Relaxed structures from a DFT study of La on Si's site in Si3N4 (P63/m)

They can include metastable forms and reference structures, such as a clean host or a free molecule. Learned potentials proposed many of the starting structures, and made any amorphous part.

A periodic cell (LaN96Si71, charge -1), relaxed in r2SCAN:
168
Lattice="0 13.1731 0 11.4083 6.5866 0 -3.8028 6.5866 -11.6244" pbc="T T T"
N -2.171 8.614 -10.897
N 3.746 10.943 -10.896
N 1.01 11.006 -10.899
Si -2.281 11.604 -10.899
Si 5.291 11.619 -10.899
Si 2.389 12.023 -10.9
N -2.303 13.4 -10.901
N 5.06 13.364 -10.899
La 7.546 13.673 -10.902
N 1.316 15.1 -10.901
Si -0.239 15.83 -10.901
N 0.025 17.543 -10.9
N -2.793 17.636 -10.898
N 4.78 17.596 -10.9
N 7.607 17.641 -10.897
Si 1.61 18.239 -10.897
Si 6.268 18.543 -10.899
Si -1.299 18.595 -10.897
N 1.398 19.96 -10.895
N 5.211 21.769 -10.898
Si 3.607 22.394 -10.897
N 6.242 11.282 -9.464
Si -2.416 14.31 -9.459
Si 4.002 17.09 -9.456
N 7.6 21.949 -9.451
N -1.431 6.395 -9.45
Si -1.472 8.192 -9.443
N 0.11 8.81 -9.383
Si 0.216 10.532 -9.435
N -1.36 11.204 -9.439
N 2.373 12.962 -9.441
Si 5.053 14.337 -9.374
Si 2.152 14.683 -9.442
N -1.049 15.387 -9.436
N 3.714 15.385 -9.443
N 2.411 17.793 -9.437
N 6.135 19.551 -9.44
Si 1.426 20.902 -9.433
Si 6.009 21.252 -9.443
N 2.838 21.88 -9.445
Si 7.809 23.648 -9.439
N 6.518 15.118 -9.308
Si -1.396 5.439 -7.985
N -2.395 8.565 -8.007
Si 3.601 9.237 -7.989
N 3.787 10.948 -8.006
N 1.022 11.009 -7.975
N 8.601 11.009 -7.995
Si -2.239 11.622 -8.015
Si 5.358 11.65 -7.976
Si 2.422 12.017 -7.982
N -2.407 13.364 -8.002
N 1.338 15.131 -7.983
Si 7.372 15.795 -8.048
Si -0.234 15.856 -7.984
N 7.58 17.528 -7.981
N -0.017 17.572 -7.991
N 4.801 17.572 -7.994
Si 1.581 18.233 -7.984
Si 6.215 18.582 -8.012
N 1.408 19.955 -7.983
N 5.196 21.749 -7.987
N 5.04 13.33 -7.94
Si 8.979 20.901 -6.554
N -1.424 6.38 -6.533
Si 1.371 7.736 -6.532
Si -1.6 8.111 -6.542
N 2.783 8.744 -6.543
N -0.002 8.78 -6.523
Si 0.196 10.5 -6.538
Si 7.802 10.492 -6.534
N -1.389 11.196 -6.544
N 6.22 11.204 -6.54
N 2.373 12.964 -6.53
Si 5.174 14.322 -6.527
Si 2.199 14.689 -6.535
N 6.6 15.306 -6.524
N -1.037 15.351 -6.54
N 3.79 15.364 -6.536
Si 4.001 17.077 -6.545
N 2.411 17.777 -6.535
N 6.184 19.541 -6.549
Si 6.013 21.264 -6.541
N 7.6 21.95 -6.544
N -0.016 4.382 -5.094
Si 1.577 5.054 -5.079
Si -1.392 5.425 -5.079
N 1.399 6.782 -5.083
N 5.168 8.551 -5.093
Si 3.583 9.254 -5.092
N 1.005 10.996 -5.08
N 3.788 10.972 -5.092
N 8.607 10.997 -5.086
Si 5.38 11.652 -5.083
Si 2.406 12.017 -5.083
N 5.194 13.37 -5.071
N 1.368 15.142 -5.086
N 8.984 15.142 -5.08
Si -0.224 15.834 -5.078
Si 7.391 15.83 -5.09
N 4.807 17.579 -5.094
N 7.592 17.552 -5.072
Si 9.181 18.234 -5.098
Si 6.212 18.594 -5.097
N 8.997 19.956 -5.105
N 2.412 4.61 -3.63
N 6.176 6.375 -3.648
Si 1.372 7.727 -3.627
Si 6.001 8.097 -3.64
N -0.002 8.777 -3.627
N 2.765 8.765 -3.642
N 7.591 8.777 -3.645
Si 0.195 10.493 -3.635
Si 7.804 10.49 -3.63
N 6.214 11.188 -3.635
N 2.378 12.968 -3.632
N 9.988 12.956 -3.627
Si 5.177 14.327 -3.63
Si 2.201 14.7 -3.627
Si 9.818 14.68 -3.633
N -1.012 15.31 -3.644
N 6.591 15.327 -3.625
N 3.799 15.368 -3.643
Si 4 17.088 -3.637
N 10.023 17.792 -3.635
Si 8.976 20.906 -3.65
N -0.025 4.355 -2.19
Si 1.564 5.035 -2.16
Si 6.225 5.429 -2.195
N 1.396 6.778 -2.178
N 5.139 8.542 -2.195
Si 3.569 9.27 -2.193
N 0.996 11.009 -2.175
N 3.786 10.986 -2.187
N 8.603 10.985 -2.181
Si 5.384 11.648 -2.184
Si 2.406 12.026 -2.183
Si 10.018 11.996 -2.163
N 5.211 13.368 -2.181
N 1.405 15.151 -2.161
N 9.001 15.164 -2.184
Si 7.406 15.823 -2.183
N 7.591 17.534 -2.162
N 4.824 17.597 -2.2
Si 9.161 18.236 -2.2
N 8.843 19.917 -2.234
Si -0.237 2.623 -2.121
N 10.315 8.536 -0.863
Si 8.854 7.75 -0.8
N 3.914 15.397 -0.786
Si 4.019 3.946 -0.74
N 2.442 4.617 -0.735
N 6.175 6.374 -0.734
Si 1.387 7.723 -0.72
Si 5.953 8.095 -0.734
N -0.005 8.775 -0.722
N 2.754 8.801 -0.743
N 7.514 8.799 -0.735
Si 0.203 10.475 -0.732
Si 7.805 10.503 -0.718
N 6.213 11.206 -0.733
N 2.373 12.983 -0.719
N 9.938 12.964 -0.734
Si 5.23 14.316 -0.733
Si 9.812 14.666 -0.729
Si 2.332 14.781 -0.726
N 6.642 15.293 -0.724
N 10.045 17.869 -0.709

A periodic cell (LaN96Si71, charge +1, atomic moments summing to 1.4 μB), relaxed in r2SCAN:
168
Lattice="0 13.1731 0 11.4083 6.5866 0 -3.8028 6.5866 -11.6244" pbc="T T T"
N -2.202 8.666 -10.893
N 3.747 10.942 -10.897
N 1.019 11.005 -10.896
Si 5.291 11.614 -10.897
Si -2.088 11.652 -10.898
Si 2.399 12.029 -10.897
N -2.349 13.376 -10.897
N 5.069 13.363 -10.896
La 7.547 13.644 -10.896
N 1.318 15.098 -10.898
Si -0.233 15.831 -10.897
N 0.025 17.54 -10.894
N -2.789 17.635 -10.895
N 4.779 17.571 -10.897
N 7.633 17.772 -10.916
Si 1.608 18.237 -10.895
Si -1.294 18.595 -10.893
Si 6.103 18.634 -10.899
N 1.4 19.955 -10.895
N 5.201 21.763 -10.896
Si 3.593 22.399 -10.896
N -1.442 6.406 -9.455
N 6.244 11.277 -9.465
N 7.601 21.95 -9.456
Si -1.479 8.199 -9.443
N 0.107 8.802 -9.389
Si 0.259 10.51 -9.425
N -1.331 11.21 -9.428
N 2.376 12.96 -9.437
Si -2.422 14.324 -9.433
Si 5.057 14.338 -9.378
Si 2.147 14.677 -9.438
N -1.046 15.369 -9.439
N 3.713 15.379 -9.444
Si 3.983 17.073 -9.435
N 2.413 17.795 -9.435
N 6.143 19.557 -9.446
Si 1.428 20.893 -9.432
Si 6.006 21.284 -9.44
N 2.832 21.883 -9.443
Si 7.813 23.657 -9.437
N 6.515 15.153 -9.337
Si 7.372 15.776 -8.053
N 7.587 17.535 -8.101
Si -1.397 5.443 -7.985
N -2.393 8.573 -8.005
Si 3.596 9.241 -7.985
N 1.032 11.007 -7.968
N 3.794 10.95 -8.005
N 8.604 11.009 -7.995
Si -2.219 11.637 -8
Si 5.364 11.653 -7.973
Si 2.432 12.02 -7.975
N -2.41 13.367 -7.994
N 1.338 15.131 -7.98
Si -0.231 15.854 -7.978
N -0.021 17.571 -7.992
N 4.798 17.576 -7.993
Si 1.578 18.234 -7.98
Si 6.2 18.584 -8.001
N 1.407 19.953 -7.981
N 5.191 21.739 -7.988
N 5.064 13.338 -7.947
N 6.196 19.54 -6.554
N -1.421 6.38 -6.532
Si 1.375 7.736 -6.532
Si -1.595 8.11 -6.538
N 2.784 8.746 -6.54
N 0 8.78 -6.524
Si 0.205 10.497 -6.531
Si 7.803 10.497 -6.533
N -1.39 11.194 -6.544
N 6.221 11.203 -6.54
N 2.38 12.966 -6.526
Si 5.175 14.326 -6.528
Si 2.2 14.689 -6.531
N 6.6 15.325 -6.534
N -1.035 15.356 -6.531
N 3.792 15.367 -6.538
Si 3.996 17.078 -6.535
N 2.408 17.776 -6.531
Si 8.982 20.911 -6.537
Si 6.016 21.268 -6.536
N 7.602 21.952 -6.546
N -0.013 4.385 -5.053
Si 1.58 5.06 -5.077
Si -1.394 5.426 -5.079
N 1.401 6.784 -5.081
N 5.169 8.546 -5.092
Si 3.586 9.256 -5.089
N 1.006 10.999 -5.077
N 3.79 10.974 -5.086
N 8.608 11 -5.084
Si 5.38 11.654 -5.083
Si 2.409 12.019 -5.078
N 5.202 13.375 -5.075
N 1.371 15.145 -5.08
N 8.985 15.138 -5.079
Si -0.217 15.834 -5.069
Si 7.395 15.83 -5.093
N 4.806 17.586 -5.091
N 7.597 17.555 -5.108
Si 9.187 18.239 -5.092
Si 6.213 18.596 -5.095
N 9.007 19.961 -5.095
N 2.413 4.608 -3.623
N 6.188 6.376 -3.648
Si 1.375 7.734 -3.634
Si 6.003 8.099 -3.638
N -0.001 8.779 -3.619
N 2.767 8.765 -3.638
N 7.593 8.781 -3.639
Si 0.198 10.496 -3.632
Si 7.799 10.492 -3.636
N 6.212 11.189 -3.633
N 2.379 12.97 -3.624
N 9.997 12.954 -3.619
Si 5.18 14.326 -3.632
Si 2.206 14.7 -3.625
Si 9.821 14.684 -3.633
N -1.01 15.328 -3.628
N 6.591 15.335 -3.63
N 3.802 15.368 -3.637
Si 4.007 17.082 -3.637
N 10.024 17.789 -3.632
Si 8.977 20.913 -3.64
Si 1.587 5.052 -2.168
Si 6.235 5.433 -2.195
N 1.391 6.78 -2.176
N 5.14 8.541 -2.191
Si 3.571 9.268 -2.19
N 0.999 11.009 -2.17
N 3.782 10.985 -2.169
N 8.602 10.989 -2.178
Si 5.381 11.648 -2.185
Si 2.406 12.031 -2.176
Si 10.001 12 -2.171
N 5.212 13.367 -2.183
N 1.408 15.162 -2.156
N 8.996 15.155 -2.182
Si 7.4 15.828 -2.186
N 7.599 17.538 -2.168
N 4.836 17.594 -2.201
Si 9.169 18.24 -2.197
N 8.868 19.926 -2.221
Si -0.234 2.603 -2.11
N -0.018 4.365 -2.065
Si 8.858 7.751 -0.789
N 10.314 8.57 -0.827
N 3.91 15.389 -0.775
Si 4.064 3.923 -0.744
N 2.476 4.624 -0.741
N 6.179 6.372 -0.733
Si 1.38 7.737 -0.737
Si 5.949 8.089 -0.732
N -0.005 8.776 -0.711
N 2.756 8.782 -0.731
N 7.514 8.793 -0.729
Si 0.207 10.484 -0.729
Si 7.786 10.486 -0.735
N 6.216 11.208 -0.73
N 2.361 12.994 -0.706
N 9.942 12.972 -0.726
Si 5.232 14.307 -0.734
Si 9.808 14.699 -0.73
Si 2.324 14.787 -0.719
N 6.636 15.298 -0.726
N 10.047 17.864 -0.704

A periodic cell (LaN96Si71, atomic moments summing to 0.7 μB), relaxed in r2SCAN:
168
Lattice="0 13.1731 0 11.4083 6.5866 0 -3.8028 6.5866 -11.6244" pbc="T T T"
N -2.178 8.616 -10.896
N 3.75 10.939 -10.897
N 1.011 11.008 -10.898
Si -2.193 11.649 -10.897
Si 5.294 11.616 -10.898
Si 2.395 12.023 -10.898
N -2.317 13.403 -10.898
N 5.06 13.36 -10.898
La 7.538 13.639 -10.901
N 1.319 15.097 -10.899
Si -0.233 15.831 -10.899
N 0.028 17.541 -10.896
N -2.79 17.63 -10.897
N 4.784 17.587 -10.898
N 7.616 17.637 -10.895
Si 1.611 18.238 -10.896
Si -1.297 18.591 -10.895
Si 6.199 18.585 -10.898
N 1.397 19.958 -10.895
N 5.209 21.758 -10.897
Si 3.604 22.393 -10.897
N 6.242 11.276 -9.462
N 7.603 21.95 -9.452
N -1.43 6.394 -9.449
Si -1.472 8.185 -9.444
N 0.108 8.807 -9.385
Si 0.231 10.521 -9.434
N -1.355 11.209 -9.44
N 2.375 12.959 -9.44
Si -2.413 14.322 -9.447
Si 5.055 14.331 -9.376
Si 2.153 14.678 -9.44
N -1.043 15.384 -9.434
N 3.716 15.382 -9.444
Si 3.994 17.081 -9.446
N 2.414 17.795 -9.436
N 6.158 19.547 -9.445
Si 1.427 20.899 -9.433
Si 6.013 21.263 -9.442
N 2.837 21.879 -9.445
Si 7.811 23.653 -9.436
N 6.517 15.124 -9.322
Si 7.374 15.778 -8.057
N 7.585 17.53 -8.079
Si -1.393 5.437 -7.983
N -2.392 8.564 -8.007
Si 3.6 9.234 -7.988
N 3.789 10.944 -8.006
N 1.02 11.011 -7.975
N 8.604 11.008 -7.993
Si -2.228 11.632 -8.008
Si 5.36 11.648 -7.973
Si 2.425 12.016 -7.98
N -2.403 13.367 -7.999
N 1.341 15.13 -7.981
Si -0.228 15.856 -7.978
N -0.015 17.571 -7.986
N 4.8 17.574 -7.993
Si 1.582 18.235 -7.981
Si 6.207 18.582 -8.006
N 1.408 19.955 -7.982
N 5.194 21.735 -7.99
N 5.049 13.33 -7.941
N 6.194 19.536 -6.552
N -1.42 6.378 -6.532
Si 1.374 7.735 -6.532
Si -1.597 8.108 -6.54
N 2.784 8.743 -6.542
N -0.002 8.779 -6.524
Si 0.2 10.497 -6.537
Si 7.803 10.492 -6.533
N -1.392 11.191 -6.547
N 6.22 11.2 -6.539
N 2.377 12.963 -6.53
Si 5.176 14.323 -6.528
Si 2.202 14.687 -6.533
N 6.601 15.317 -6.532
N -1.033 15.354 -6.533
N 3.792 15.366 -6.537
Si 3.999 17.077 -6.538
N 2.411 17.776 -6.532
Si 8.984 20.906 -6.545
Si 6.016 21.263 -6.539
N 7.602 21.949 -6.545
N -0.013 4.382 -5.065
Si 1.579 5.056 -5.077
Si -1.392 5.423 -5.078
N 1.401 6.782 -5.082
N 5.17 8.545 -5.093
Si 3.586 9.253 -5.091
N 1.004 10.996 -5.08
N 3.789 10.972 -5.09
N 8.609 10.998 -5.085
Si 5.38 11.652 -5.083
Si 2.407 12.016 -5.083
N 5.2 13.371 -5.073
N 1.372 15.141 -5.083
N 8.985 15.135 -5.078
Si -0.217 15.833 -5.071
Si 7.394 15.827 -5.092
N 4.806 17.582 -5.09
N 7.595 17.551 -5.099
Si 9.183 18.235 -5.096
Si 6.212 18.593 -5.095
N 9.006 19.958 -5.1
N 2.409 4.605 -3.623
N 6.183 6.372 -3.647
Si 1.376 7.73 -3.63
Si 6.004 8.095 -3.639
N 0 8.775 -3.624
N 2.768 8.764 -3.641
N 7.593 8.779 -3.642
Si 0.196 10.492 -3.635
Si 7.802 10.49 -3.633
N 6.214 11.189 -3.634
N 2.379 12.967 -3.63
N 9.998 12.951 -3.621
Si 5.178 14.326 -3.631
Si 2.203 14.697 -3.624
Si 9.821 14.678 -3.633
N -1.01 15.32 -3.634
N 6.592 15.33 -3.628
N 3.8 15.367 -3.64
Si 4.002 17.084 -3.635
N 10.022 17.787 -3.635
Si 8.978 20.908 -3.644
Si 1.575 5.046 -2.162
Si 6.229 5.428 -2.193
N 1.398 6.78 -2.175
N 5.141 8.54 -2.193
Si 3.574 9.27 -2.193
N 0.998 11.008 -2.175
N 3.787 10.985 -2.181
N 8.603 10.987 -2.179
Si 5.384 11.649 -2.185
Si 2.408 12.025 -2.181
Si 10.009 11.995 -2.166
N 5.211 13.368 -2.183
N 1.407 15.152 -2.156
N 8.999 15.15 -2.181
Si 7.405 15.821 -2.184
N 7.593 17.532 -2.167
N 4.823 17.599 -2.196
Si 9.163 18.236 -2.2
N 8.853 19.918 -2.23
Si -0.235 2.607 -2.111
N -0.021 4.358 -2.089
Si 8.855 7.745 -0.795
N 10.314 8.542 -0.846
N 3.913 15.394 -0.782
Si 4.034 3.936 -0.738
N 2.447 4.622 -0.73
N 6.179 6.372 -0.733
Si 1.389 7.735 -0.726
Si 5.953 8.091 -0.733
N -0.003 8.776 -0.718
N 2.759 8.796 -0.739
N 7.516 8.796 -0.731
Si 0.206 10.479 -0.732
Si 7.797 10.495 -0.724
N 6.216 11.208 -0.732
N 2.373 12.981 -0.715
N 9.96 12.961 -0.727
Si 5.231 14.312 -0.734
Si 9.816 14.677 -0.729
Si 2.333 14.774 -0.723
N 6.641 15.293 -0.724
N 10.044 17.861 -0.709

A periodic cell (LaN96Si71, charge +2, atomic moments summing to 2.2 μB), relaxed in r2SCAN:
168
Lattice="0 13.1731 0 11.4083 6.5866 0 -3.8028 6.5866 -11.6244" pbc="T T T"
N -2.211 8.652 -10.894
N 3.757 10.945 -10.899
N 1.025 11.016 -10.899
Si 5.302 11.603 -10.898
Si -2.08 11.66 -10.901
Si 2.408 12.031 -10.899
N -2.338 13.38 -10.899
N 5.084 13.361 -10.899
La 7.585 13.575 -10.91
N 1.324 15.096 -10.9
Si -0.225 15.832 -10.9
N 0.038 17.541 -10.894
N -2.773 17.629 -10.898
N 4.793 17.567 -10.895
N 7.639 17.78 -10.917
Si 1.618 18.243 -10.897
Si -1.278 18.594 -10.895
Si 6.109 18.644 -10.9
N 1.406 19.96 -10.896
N 5.21 21.773 -10.898
Si 3.599 22.401 -10.898
N -1.435 6.406 -9.457
N 6.261 11.279 -9.468
N 3.72 15.386 -9.451
N 7.608 21.95 -9.46
Si -1.473 8.197 -9.446
N 0.108 8.806 -9.396
Si 0.266 10.513 -9.43
N -1.326 11.209 -9.432
N 2.401 12.967 -9.439
Si -2.414 14.328 -9.435
Si 5.04 14.33 -9.396
Si 2.15 14.681 -9.441
N -1.038 15.372 -9.44
Si 3.986 17.086 -9.435
N 2.421 17.803 -9.436
N 6.147 19.562 -9.446
Si 1.433 20.899 -9.433
Si 6.012 21.29 -9.441
N 2.837 21.893 -9.443
Si 7.83 23.652 -9.437
N 6.528 15.133 -9.331
N 7.594 17.539 -8.116
Si -1.387 5.445 -7.984
N -2.391 8.568 -8.004
Si 3.605 9.248 -7.986
N 1.039 11.013 -7.974
N 3.808 10.961 -8.01
Si -2.205 11.645 -8.003
Si 5.384 11.644 -7.975
Si 2.439 12.021 -7.978
N -2.4 13.371 -7.995
N 5.112 13.351 -7.961
N 1.347 15.135 -7.984
Si 7.393 15.792 -8.035
Si -0.225 15.859 -7.98
N -0.011 17.575 -7.991
N 4.811 17.572 -7.993
Si 1.585 18.242 -7.98
Si 6.205 18.592 -8.003
N 1.413 19.96 -7.983
N 5.202 21.748 -7.989
N 8.616 24.183 -7.996
N 6.205 19.543 -6.557
N -1.412 6.382 -6.532
Si 1.384 7.742 -6.534
Si -1.584 8.109 -6.534
N 0.007 8.786 -6.528
N 2.791 8.754 -6.542
Si 0.215 10.502 -6.535
Si 7.817 10.497 -6.532
N -1.382 11.195 -6.548
N 6.237 11.209 -6.541
N 2.405 12.97 -6.532
Si 5.187 14.34 -6.523
Si 2.207 14.692 -6.535
N 6.609 15.335 -6.534
N -1.023 15.36 -6.532
N 3.799 15.37 -6.543
Si 4.002 17.083 -6.534
N 2.415 17.779 -6.533
Si 8.993 20.915 -6.537
Si 6.024 21.273 -6.537
N 7.612 21.954 -6.546
Si 1.591 5.067 -5.077
Si -1.386 5.43 -5.077
N 1.41 6.79 -5.083
N 5.179 8.548 -5.092
Si 3.597 9.259 -5.09
N 1.015 11.006 -5.082
N 3.804 10.977 -5.087
N 8.62 11 -5.084
Si 5.393 11.659 -5.085
Si 2.423 12.02 -5.081
N 5.214 13.381 -5.079
N 1.381 15.146 -5.084
N 8.994 15.143 -5.079
Si -0.205 15.839 -5.072
Si 7.406 15.834 -5.088
N 4.815 17.59 -5.091
N 7.608 17.559 -5.117
Si 9.198 18.246 -5.095
Si 6.222 18.6 -5.097
N 9.018 19.967 -5.094
N -0.003 4.39 -5.049
N 2.418 4.609 -3.622
N 6.208 6.379 -3.648
Si 1.385 7.739 -3.636
Si 6.012 8.102 -3.639
N 0.009 8.782 -3.623
N 2.777 8.769 -3.639
N 7.603 8.784 -3.635
Si 0.211 10.499 -3.638
Si 7.808 10.496 -3.637
N 6.223 11.194 -3.634
N 2.39 12.972 -3.628
N 10.007 12.958 -3.617
Si 5.187 14.331 -3.632
Si 2.215 14.699 -3.629
Si 9.83 14.688 -3.634
N -1 15.332 -3.628
N 6.597 15.344 -3.63
N 3.808 15.372 -3.639
Si 4.014 17.087 -3.638
N 10.036 17.794 -3.636
Si 8.988 20.921 -3.645
Si 1.598 5.058 -2.167
Si 6.244 5.435 -2.196
N 1.399 6.783 -2.178
N 5.15 8.544 -2.192
Si 3.58 9.273 -2.192
N 1.01 11.011 -2.175
N 3.792 10.988 -2.168
N 8.616 10.982 -2.176
Si 5.389 11.654 -2.187
Si 2.417 12.033 -2.18
Si 10.006 12.006 -2.17
N 5.217 13.373 -2.184
N 1.413 15.158 -2.156
N 9.006 15.165 -2.183
Si 7.408 15.833 -2.186
N 7.611 17.546 -2.17
N 4.844 17.6 -2.202
Si 9.185 18.234 -2.2
N 8.904 19.934 -2.212
Si -0.217 2.614 -2.123
N -0.012 4.367 -2.052
Si 8.849 7.748 -0.783
N 10.327 8.557 -0.826
N 3.914 15.394 -0.771
Si 4.072 3.928 -0.745
N 2.482 4.624 -0.742
N 6.201 6.378 -0.734
Si 1.389 7.741 -0.74
Si 5.953 8.092 -0.733
N 0.002 8.777 -0.713
N 2.763 8.787 -0.733
N 7.522 8.799 -0.723
Si 0.224 10.479 -0.735
Si 7.791 10.496 -0.734
N 6.226 11.216 -0.732
N 2.37 12.994 -0.707
N 9.945 12.977 -0.727
Si 5.238 14.312 -0.736
Si 9.813 14.704 -0.732
Si 2.332 14.787 -0.719
N 6.641 15.306 -0.728
N 10.062 17.866 -0.704

A periodic cell (LaN96Si71, charge -2, atomic moments summing to 0.5 μB), relaxed in r2SCAN:
168
Lattice="0 13.1731 0 11.4083 6.5866 0 -3.8028 6.5866 -11.6244" pbc="T T T"
La 7.639 13.644 -11.015
N -2.124 8.646 -10.87
N 3.753 10.945 -10.902
N 1.017 11 -10.9
Si -2.268 11.606 -10.898
Si 5.307 11.623 -10.891
Si 2.395 12.021 -10.902
N -2.289 13.405 -10.899
N 5.08 13.36 -10.9
N 1.317 15.115 -10.9
Si -0.24 15.86 -10.899
N -2.791 17.602 -10.894
N 0.002 17.572 -10.894
N 4.782 17.604 -10.9
N 7.617 17.655 -10.9
Si 1.597 18.242 -10.895
Si 6.272 18.545 -10.897
Si -1.342 18.647 -10.896
N 1.415 19.967 -10.894
N 5.212 21.761 -10.898
Si 3.613 22.398 -10.899
N 6.212 11.212 -9.453
Si -2.407 14.315 -9.457
Si 4.011 17.082 -9.458
N -1.393 6.405 -9.411
Si -1.463 8.187 -9.422
N 0.127 8.81 -9.356
Si 0.223 10.527 -9.434
N -1.346 11.217 -9.436
N 2.37 12.961 -9.446
Si 5.109 14.34 -9.393
Si 2.169 14.686 -9.45
N -1.04 15.391 -9.435
N 3.736 15.375 -9.447
N 2.413 17.785 -9.44
N 6.14 19.553 -9.438
Si 1.436 20.904 -9.429
Si 6.017 21.256 -9.44
N 2.849 21.884 -9.444
N 7.607 21.946 -9.44
Si 7.808 23.655 -9.439
N 6.539 15.158 -9.331
Si 7.388 15.795 -8.063
Si -1.385 5.443 -7.973
N -2.375 8.584 -7.983
Si 3.609 9.24 -7.988
N 1.027 11.013 -7.973
N 3.787 10.951 -7.999
N 8.611 11.008 -7.989
Si -2.229 11.626 -8.013
Si 5.365 11.644 -7.98
Si 2.425 12.02 -7.987
N 5.07 13.329 -7.952
N -2.397 13.368 -7.999
N 1.351 15.134 -7.99
Si -0.223 15.858 -7.987
N 7.592 17.535 -7.977
N -0.006 17.571 -7.978
N 4.806 17.578 -7.995
Si 1.591 18.231 -7.984
Si 6.225 18.582 -8.013
N 1.432 19.953 -7.979
N 5.198 21.743 -7.981
Si 8.988 20.904 -6.551
N -1.416 6.381 -6.515
Si 1.381 7.736 -6.532
Si -1.59 8.112 -6.532
N 2.791 8.747 -6.54
N 0.01 8.78 -6.511
Si 0.205 10.5 -6.538
Si 7.81 10.494 -6.533
N -1.378 11.203 -6.541
N 6.224 11.198 -6.537
N 2.383 12.968 -6.538
Si 5.194 14.322 -6.54
Si 2.213 14.693 -6.545
N -1.026 15.35 -6.544
N 6.613 15.312 -6.527
N 3.805 15.363 -6.543
Si 4.013 17.076 -6.547
N 2.423 17.775 -6.533
N 6.192 19.543 -6.547
Si 6.021 21.265 -6.539
N 7.608 21.951 -6.537
N -0.005 4.384 -5.091
Si 1.587 5.056 -5.079
Si -1.384 5.426 -5.069
N 1.41 6.785 -5.081
N 5.174 8.551 -5.09
Si 3.591 9.258 -5.091
N 1.013 10.998 -5.081
N 3.795 10.976 -5.095
N 8.614 10.998 -5.081
Si 5.387 11.653 -5.085
Si 2.412 12.022 -5.09
N 5.208 13.372 -5.077
N 1.381 15.148 -5.102
N 8.994 15.148 -5.071
Si -0.211 15.836 -5.086
Si 7.401 15.833 -5.093
N 4.818 17.58 -5.095
N 7.602 17.555 -5.071
Si 9.19 18.237 -5.096
Si 6.222 18.595 -5.097
N 9.005 19.959 -5.101
N -1.004 15.317 -3.659
N 3.812 15.37 -3.655
N 2.427 4.62 -3.632
N 6.184 6.376 -3.647
Si 1.379 7.731 -3.625
Si 6.009 8.099 -3.637
N 0.005 8.781 -3.624
N 2.772 8.769 -3.644
N 7.599 8.778 -3.64
Si 0.205 10.499 -3.632
Si 7.81 10.492 -3.627
N 6.219 11.188 -3.636
N 2.382 12.976 -3.648
N 9.993 12.961 -3.621
Si 5.187 14.328 -3.635
Si 2.211 14.711 -3.637
Si 9.824 14.685 -3.627
N 6.6 15.332 -3.628
Si 4.01 17.089 -3.639
N 10.031 17.794 -3.633
Si 8.989 20.91 -3.643
N -0.018 4.372 -2.201
Si 1.573 5.04 -2.162
Si 6.23 5.431 -2.193
N 1.41 6.784 -2.178
N 5.142 8.541 -2.196
Si 3.575 9.276 -2.193
N 1.008 11.014 -2.174
N 3.796 10.988 -2.199
N 8.601 10.997 -2.18
Si 5.392 11.652 -2.183
Si 2.422 12.039 -2.19
Si 10.021 12.001 -2.159
N 5.227 13.372 -2.186
N 1.415 15.195 -2.195
N 9.004 15.165 -2.18
Si 7.409 15.827 -2.182
N 7.596 17.538 -2.164
N 4.831 17.596 -2.2
Si 9.17 18.237 -2.193
N 8.864 19.92 -2.226
Si -0.234 2.639 -2.133
N 10.286 8.609 -0.883
Si 8.872 7.763 -0.788
N 3.904 15.397 -0.8
Si 4.022 3.938 -0.74
N 2.453 4.63 -0.737
N 6.172 6.376 -0.734
Si 1.399 7.726 -0.717
Si 5.954 8.098 -0.731
N 0.002 8.769 -0.728
N 2.761 8.808 -0.743
N 7.513 8.797 -0.732
Si 0.212 10.469 -0.728
Si 7.808 10.501 -0.716
N 6.212 11.204 -0.73
N 2.423 12.994 -0.75
N 9.941 12.966 -0.732
Si 5.22 14.322 -0.734
Si 9.818 14.666 -0.726
Si 2.3 14.784 -0.735
N 6.64 15.3 -0.725
N 10.047 17.849 -0.711
